Trigonal K2Fe2Si2O7 from first principles

The starting structure is that of K2Mg2Si2O7 (P-31m), with Mg replaced by Fe.

VASP relaxed the atoms and the lattice in PBE+U, with PBE PAW potentials (O, Si, K_sv, Fe_pv), a 520 eV cutoff, Gaussian smearing of 0.05 eV, U = 5.3 eV on Fe d and 5×5×4 k-points along the computed cell's own vectors. r2SCAN was run once at that geometry, with no U, from the same starting spins. The spins are collinear and spin–orbit coupling is left out, so no moment has an orbital part. An atom's moment is the part within a sphere round it, so the atoms' moments needn't add up to the cell's. In a test, such moments on V to Ni lay typically 0.2 to 0.4 μB from measured ordered moments. In a test, a search of spin orders like the one below ended with antiparallel spins for three in four known antiferromagnets, and with parallel ones for seven in eight ferromagnets.

Computing times, on virtual CPUs of a shared Intel Xeon server
Method | k-points | Work | Runs | Total CPU time
PBE+U (VASP) | 5×5×4 | 1 cell of 13 atoms, relaxed | 6 | 1.8 h
r2SCAN (VASP) | 5×5×4 | 1 cell of 13 atoms, fixed geometry | 1 | 11 min
A total includes any relaxation, mostly from another method's geometry, and further runs for band edges, spin states, other properties or references, whose cells and meshes can differ.

The PBE+U formation energy is against the pure elements, each relaxed by the same method but with no U on Fe. It includes the fitted corrections of Wang et al. (2021) that the Materials Project uses: −0.687 eV for each O and −2.256 eV for each Fe. In a test on known compounds, such values lay typically 0.05 eV per atom from measured enthalpies, and over 0.18 in one case of ten. It doesn't show whether the crystal is stable against other compounds.

Property | Method and value
Net spin moment of the 13-atom cell | PBE+U gives 8.00 μB, r2SCAN gives 8.00 μB
Formation energy | PBE+U gives −2.318 eV/atom
Volume | PBE+U gives 12.07 Å³ per atom

In PBE+U the state given has parallel spins, and a gap at the computed k-points. Its spins started with sizes of 5 μB on Fe. The crystal was first relaxed from a start with parallel spins, and two other patterns of signs were then tried at that geometry. The first state is the one given. The nearest other had antiparallel spins that cancel, and lay within 1 meV per atom of Fe of it, above or below. So small a difference leaves the true order open. The relaxation kept the symmetry of the atoms and their starting spins. Any distortions of under 0.02 Å were then averaged out.

The crystal is trigonal (P-31m). Its 13-atom cell in JSON:
{"lattice_angstrom": [[5.1882, 0.0, 0.0], [-2.5941, 4.4931, 0.0], [0.0, 0.0, 6.7314]], "species": ["O", "O", "O", "O", "O", "O", "O", "Si", "Si", "K", "K", "Fe", "Fe"], "fractional": [[0.0, 0.0, 0.5], [0.6929, 0.0, 0.1861], [0.3071, 0.3071, 0.1861], [0.0, 0.6929, 0.1861], [0.3071, 0.0, 0.8139], [0.6929, 0.6929, 0.8139], [0.0, 0.3071, 0.8139], [0.0, 0.0, 0.7542], [0.0, 0.0, 0.2458], [0.3333, 0.6667, 0.5], [0.6667, 0.3333, 0.5], [0.6667, 0.3333, 0.0], [0.3333, 0.6667, 0.0]]}

Spin moments in μB, in the same order of atoms:
PBE+U: 0.01 0.05 0.05 0.05 0.05 0.05 0.05 0.01 0.01 0.00 0.00 3.78 3.78
r2SCAN: 0.01 0.07 0.07 0.07 0.07 0.07 0.07 0.01 0.01 0.00 0.00 3.67 3.67